Relaxed structures: CoAg3Cu4

The amount of Zn in CoAg3Cu4 was varied, by putting it in place of one Cu atom (next to 6 Ag and 6 Cu) in cells of 32 and 8 atoms. In each cell the atoms and the lattice relaxed.

CoAg3Cu4 (R3m), spin-polarized, relaxed in r2SCAN:
{"group": "R3m", "cell": {"a": 2.7, "c": 52.357}, "sites": [["Ag", "3a", 0, 0, 0.1301], ["Ag", "3a", 0, 0, 0.7483], ["Ag", "3a", 0, 0, 0.9962], ["Co", "3a", 0, 0, 0.8777], ["Cu", "3a", 0, 0, 0.2491], ["Cu", "3a", 0, 0, 0.3723], ["Cu", "3a", 0, 0, 0.5065], ["Cu", "3a", 0, 0, 0.6199]]}

Zn substituting for Cu (next to 6 Ag and 6 Cu) in CoAg3Cu4 (R3m), 6.25% Zn, spin-polarized, relaxed in PBEsol:
{"group": "R3m", "cell": {"a": 5.374, "c": 51.658}, "sites": [["Ag", "3a", 0, 0, 0.3695], ["Ag", "3a", 0, 0, 0.5039], ["Ag", "3a", 0, 0, 0.7513], ["Ag", "9b", 0, 0.5, 0.3697], ["Ag", "9b", 0.0006, 0.5003, 0.5041], ["Ag", "9b", 0.167, 0.334, 0.0843], ["Co", "3a", 0, 0, 0.6225], ["Co", "9b", 0.0002, 0.5001, 0.6225], ["Cu", "3a", 0, 0, 0.2515], ["Cu", "3a", 0, 0, 0.8805], ["Cu", "3a", 0, 0, 0.9933], ["Cu", "9b", 0.0001, 0.5001, 0.1275], ["Cu", "9b", 0.0003, 0.5002, 0.2515], ["Cu", "9b", 0.1667, 0.3334, 0.2137], ["Cu", "9b", 0.1669, 0.3339, 0.3266], ["Zn", "3a", 0, 0, 0.1275]]}

Zn substituting for Cu (next to 6 Ag and 6 Cu) in CoAg3Cu4 (R3m), 6.25% Zn, spin-polarized, relaxed in r2SCAN:
{"group": "R3m", "cell": {"a": 5.412, "c": 52.366}, "sites": [["Ag", "3a", 0, 0, 0.0038], ["Ag", "3a", 0, 0, 0.2517], ["Ag", "3a", 0, 0, 0.8696], ["Ag", "9b", 0, 0.5, 0.8698], ["Ag", "9b", 0.0007, 0.5003, 0.0041], ["Ag", "9b", 0.167, 0.3341, 0.5846], ["Co", "3a", 0, 0, 0.1224], ["Co", "9b", 0.0001, 0.5, 0.1224], ["Cu", "3a", 0, 0, 0.3803], ["Cu", "3a", 0, 0, 0.4935], ["Cu", "3a", 0, 0, 0.751], ["Cu", "9b", 0.0001, 0.5001, 0.6277], ["Cu", "9b", 0.0004, 0.5002, 0.751], ["Cu", "9b", 0.1667, 0.3335, 0.7135], ["Cu", "9b", 0.167, 0.3339, 0.8268], ["Zn", "3a", 0, 0, 0.6277]]}

Zn substituting for Cu (next to 6 Ag and 6 Cu) in CoAg3Cu4 (R3m), 25% Zn, spin-polarized, relaxed in PBEsol:
8
Lattice="1.3524 2.3425 0 -1.3524 2.3425 0 0 -1.5616 17.2692" pbc="T T T"
Zn 0 1.562 2.029
Ag 0 3.123 4.317
Ag 0 0 6.785
Cu 0 1.562 8.993
Co 0 3.123 10.919
Cu 0 0 12.855
Cu 0 1.562 14.802
Ag 0 3.123 17.012

Zn substituting for Cu (next to 6 Ag and 6 Cu) in CoAg3Cu4 (R3m), 25% Zn, spin-polarized, relaxed in r2SCAN:
8
Lattice="1.3621 2.3593 0 -1.3621 2.3593 0 0 -1.5728 17.508" pbc="T T T"
Zn 0 1.573 2.046
Ag 0 3.146 4.368
Ag 0 0 6.874
Cu 0 1.573 9.111
Co 0 3.146 11.08
Cu 0 0 13.061
Cu 0 1.573 15.01
Ag 0 3.146 17.236
